Relaxed structures: NaAlO2

In NaAlO2, a fraction x of the Na atoms was replaced by Ag. Every composition used one cell of 12 atoms with 3 of these sites, and the atoms and the lattice relaxed.

AgAlO2 (C2/m), relaxed in PBEsol:
{"group": "C2/m", "cell": {"a": 4.95, "b": 2.858, "c": 6.101, "beta": 105.76}, "sites": [["Ag", "2a", 0, 0, 0], ["Al", "2d", 0, 0.5, 0.5], ["O", "4i", 0.2226, 0, 0.667]]}
